Relaxed structures: Ba2RuH6

One point defect at a time was put into Ba2RuH6: Ru vacancy; Ba vacancy; O interstitial. The perfect cell has 36 atoms. Its lattice was held, and the atoms relaxed.

Ba2RuH6 (Fm-3m), relaxed in r2SCAN (our DFT code):
{"group": "Fm-3m", "cell": {"a": 8.032}, "sites": [["Ba", "8c", 0.25, 0.25, 0.25], ["H", "24e", 0, 0, 0.2151], ["Ru", "4a", 0, 0, 0]]}

Ba2RuH6 (Fm-3m), relaxed in BLYP (our DFT code):
{"group": "Fm-3m", "cell": {"a": 8.19}, "sites": [["Ba", "8c", 0.25, 0.25, 0.25], ["H", "24e", 0, 0, 0.2133], ["Ru", "4a", 0, 0, 0]]}

Ba2RuH6 (Fm-3m), relaxed in SCAN+rVV10 (VASP):
{"group": "Fm-3m", "cell": {"a": 7.971}, "sites": [["Ba", "8c", 0.25, 0.25, 0.25], ["H", "24e", 0, 0, 0.2164], ["Ru", "4a", 0, 0, 0]]}

A neutral Ru vacancy in Ba2RuH6 (Fm-3m), 36-atom cell, spin-polarized, relaxed in r2SCAN (our DFT code):
{"group": "Pm-3m", "cell": {"a": 8.032}, "sites": [["Ba", "8g", 0.2384, 0.2384, 0.2384], ["H", "6e", 0, 0, 0.2691], ["H", "6f", 0.2146, 0.5, 0.5], ["H", "12h", 0, 0.2867, 0.5], ["Ru", "3c", 0, 0.5, 0.5]]}

A neutral Ru vacancy in Ba2RuH6 (Fm-3m), 36-atom cell, spin-polarized, relaxed in PBEsol (VASP):
{"group": "Pm-3m", "cell": {"a": 7.927}, "sites": [["Ba", "8g", 0.2398, 0.2398, 0.2398], ["H", "6e", 0, 0, 0.2679], ["H", "6f", 0.2169, 0.5, 0.5], ["H", "12h", 0, 0.2835, 0.5], ["Ru", "3c", 0, 0.5, 0.5]]}

A neutral Ru vacancy in Ba2RuH6 (Fm-3m), 36-atom cell, spin-polarized, relaxed in BLYP (our DFT code):
{"group": "Pm-3m", "cell": {"a": 8.19}, "sites": [["Ba", "8g", 0.2378, 0.2378, 0.2378], ["H", "6e", 0, 0, 0.2682], ["H", "6f", 0.2124, 0.5, 0.5], ["H", "12h", 0, 0.2887, 0.5], ["Ru", "3c", 0, 0.5, 0.5]]}

A neutral Ru vacancy in Ba2RuH6 (Fm-3m), 36-atom cell, spin-polarized, relaxed in SCAN+rVV10 (VASP):
{"group": "Pm-3m", "cell": {"a": 7.971}, "sites": [["Ba", "8g", 0.2384, 0.2384, 0.2384], ["H", "6e", 0, 0, 0.2696], ["H", "6f", 0.2158, 0.5, 0.5], ["H", "12h", 0, 0.2855, 0.5], ["Ru", "3c", 0, 0.5, 0.5]]}

A neutral Ba vacancy in Ba2RuH6 (Fm-3m), 36-atom cell, spin-polarized, relaxed in r2SCAN (our DFT code):
{"group": "P-43m", "cell": {"a": 8.032}, "sites": [["Ba", "1a", 0, 0, 0], ["Ba", "3c", 0, 0.5, 0.5], ["Ba", "3d", 0, 0, 0.5], ["H", "12i", 0.0253, 0.2488, 0.7512], ["H", "12i", 0.2401, 0.2401, 0.5467], ["Ru", "4e", 0.2409, 0.2409, 0.7591]]}

A neutral Ba vacancy in Ba2RuH6 (Fm-3m), 36-atom cell, spin-polarized, relaxed in PBEsol (VASP):
{"group": "P-43m", "cell": {"a": 7.927}, "sites": [["Ba", "1a", 0, 0, 0], ["Ba", "3c", 0, 0.5, 0.5], ["Ba", "3d", 0, 0, 0.5], ["H", "12i", 0.0201, 0.2522, 0.7478], ["H", "12i", 0.2438, 0.2438, 0.5487], ["Ru", "4e", 0.2372, 0.2372, 0.7628]]}

A neutral Ba vacancy in Ba2RuH6 (Fm-3m), 36-atom cell, spin-polarized, relaxed in BLYP (our DFT code):
{"group": "P-43m", "cell": {"a": 8.19}, "sites": [["Ba", "1a", 0, 0, 0], ["Ba", "3c", 0, 0.5, 0.5], ["Ba", "3d", 0, 0, 0.5], ["H", "12i", 0.0271, 0.2479, 0.7521], ["H", "12i", 0.2383, 0.2383, 0.5486], ["Ru", "4e", 0.2406, 0.2406, 0.7594]]}

A neutral Ba vacancy in Ba2RuH6 (Fm-3m), 36-atom cell, spin-polarized, relaxed in SCAN+rVV10 (VASP):
{"group": "P-43m", "cell": {"a": 7.971}, "sites": [["Ba", "1a", 0, 0, 0], ["Ba", "3c", 0, 0.5, 0.5], ["Ba", "3d", 0, 0, 0.5], ["H", "12i", 0.0267, 0.2492, 0.7508], ["H", "12i", 0.2413, 0.2413, 0.5424], ["Ru", "4e", 0.244, 0.244, 0.756]]}

A neutral O interstitial in Ba2RuH6 (Fm-3m), 36-atom cell, relaxed in r2SCAN (our DFT code):
37
Lattice="0 0 -8.0315 0 -8.0315 0 -8.0315 0 0" pbc="T T T"
H -8.025 -6.303 -7.995
H -8.025 -1.728 -7.995
Ru -8.027 0 -7.99
H -6.3 0 -8.006
H -1.725 0 -7.982
H -3.998 -5.746 -7.924
H -5.721 -4.016 -7.919
Ru -3.988 -4.016 -7.909
H -2.262 -4.016 -7.93
H -3.998 -2.286 -7.924
H -3.994 -4.016 -6.262
H -8.019 0 -6.261
Ba -6.042 -6.033 -5.992
Ba -1.998 -6.043 -5.974
Ba -6.042 -1.998 -5.992
Ba -1.998 -1.988 -5.974
H -0.051 -4.016 -5.702
H -4.021 0 -5.713
H -4.012 -6.307 -4.002
H -0.04 -5.743 -3.969
H -6.379 -4.016 -4.025
H -1.804 -4.016 -3.954
Ru -0.056 -4.016 -3.976
H -0.04 -2.288 -3.969
H -4.012 -1.725 -4.002
H -5.746 0 -3.987
Ru -4.017 0 -3.987
H -2.29 0 -3.97
H -3.669 -4.016 -2.982
H -4.02 0 -2.257
H -0.032 -4.016 -2.247
O -4.162 -4.016 -2.15
Ba -5.997 -5.987 -1.998
Ba -5.997 -2.044 -1.998
Ba -2.021 -6.035 -1.935
Ba -2.021 -1.997 -1.935
H -0.004 0 -1.683

A neutral O interstitial in Ba2RuH6 (Fm-3m), 36-atom cell, relaxed in PBEsol (VASP):
37
Lattice="0 0 -7.9272 0 -7.9272 0 -7.9272 0 0" pbc="T T T"
H -7.915 -6.205 -7.888
H -7.915 -1.723 -7.888
Ru -7.917 0 -7.882
H -6.196 0 -7.901
H -1.714 0 -7.87
H -3.949 -5.688 -7.829
H -5.663 -3.964 -7.826
Ru -3.935 -3.964 -7.832
H -2.215 -3.964 -7.831
H -3.949 -2.239 -7.829
H -3.943 -3.964 -6.182
H -7.911 0 -6.159
Ba -5.965 -5.951 -5.917
Ba -1.977 -5.965 -5.898
Ba -5.965 -1.976 -5.917
Ba -1.977 -1.963 -5.898
H -3.973 0 -5.659
H -0.062 -3.964 -5.639
H -6.3 -3.964 -3.969
H -3.959 -6.207 -3.95
H -0.051 -5.685 -3.913
H -1.823 -3.964 -3.887
Ru -0.073 -3.964 -3.918
H -0.051 -2.242 -3.913
H -3.959 -1.72 -3.95
H -5.69 0 -3.939
Ru -3.967 0 -3.938
H -2.246 0 -3.919
H -3.534 -3.964 -2.935
H -0.042 -3.964 -2.196
H -3.971 0 -2.215
O -4.11 -3.964 -2.131
Ba -5.916 -5.907 -1.977
Ba -5.916 -2.02 -1.977
Ba -1.992 -5.967 -1.902
Ba -1.992 -1.96 -1.902
H -7.923 0 -1.674

A neutral O interstitial in Ba2RuH6 (Fm-3m), 36-atom cell, relaxed in BLYP (our DFT code):
37
Lattice="0 0 -8.1904 0 -8.1904 0 -8.1904 0 0" pbc="T T T"
H -8.181 -6.443 -8.152
H -8.181 -1.747 -8.152
H -6.44 0 -8.166
H -4.071 -5.844 -8.072
Ru -4.064 -4.095 -8.056
H -2.32 -4.095 -8.093
H -4.071 -2.346 -8.072
Ru -8.185 0 -8.148
H -1.744 0 -8.136
H -5.816 -4.095 -8.048
H -4.054 -4.095 -6.398
H -8.173 0 -6.399
Ba -6.163 -6.156 -6.118
Ba -2.038 -6.162 -6.087
Ba -6.163 -2.034 -6.118
Ba -2.038 -2.028 -6.087
H -0.076 -4.095 -5.8
H -4.102 0 -5.813
H -4.09 -6.448 -4.089
H -0.048 -5.842 -4.051
H -6.529 -4.095 -4.132
Ru -0.063 -4.095 -4.056
H -0.048 -2.348 -4.051
H -4.09 -1.743 -4.089
H -5.843 0 -4.071
Ru -4.095 0 -4.07
H -2.349 0 -4.054
H -1.832 -4.095 -4.01
H -3.753 -4.095 -3.013
H -0.021 -4.095 -2.307
H -4.091 0 -2.319
O -4.283 -4.095 -2.195
Ba -2.046 -6.162 -1.969
Ba -6.109 -6.106 -2.049
Ba -6.109 -2.085 -2.049
Ba -2.046 -2.029 -1.969
H -0.006 0 -1.701

A neutral O interstitial in Ba2RuH6 (Fm-3m), 36-atom cell, relaxed in SCAN+rVV10 (VASP):
37
Lattice="0 0 -7.971 0 -7.971 0 -7.971 0 0" pbc="T T T"
H -7.962 -6.246 -7.934
H -3.979 -5.713 -7.866
H -5.704 -3.986 -7.867
H -2.252 -3.986 -7.865
H -3.979 -2.259 -7.866
H -7.962 -1.725 -7.934
Ru -7.968 0 -7.928
H -6.244 0 -7.944
H -1.723 0 -7.92
Ru -3.975 -3.986 -7.846
H -3.982 -3.986 -6.199
H -7.958 0 -6.202
Ba -5.995 -5.988 -5.944
Ba -1.984 -5.995 -5.931
Ba -5.995 -1.983 -5.944
Ba -1.984 -1.976 -5.931
H -0.041 -3.986 -5.665
H -3.984 0 -5.684
H -3.975 -6.25 -3.973
H -6.32 -3.986 -3.99
H -3.975 -1.721 -3.973
H -5.707 0 -3.958
Ru -3.983 0 -3.959
H -0.035 -5.709 -3.936
H -1.8 -3.986 -3.925
Ru -0.052 -3.986 -3.942
H -0.035 -2.262 -3.936
H -2.258 0 -3.941
H -3.623 -3.986 -2.981
H -0.028 -3.986 -2.217
H -3.985 0 -2.235
O -4.12 -3.986 -2.145
Ba -5.954 -5.944 -1.984
Ba -5.954 -2.027 -1.984
Ba -2.009 -5.991 -1.919
Ba -2.009 -1.98 -1.919
H -0.001 0 -1.677
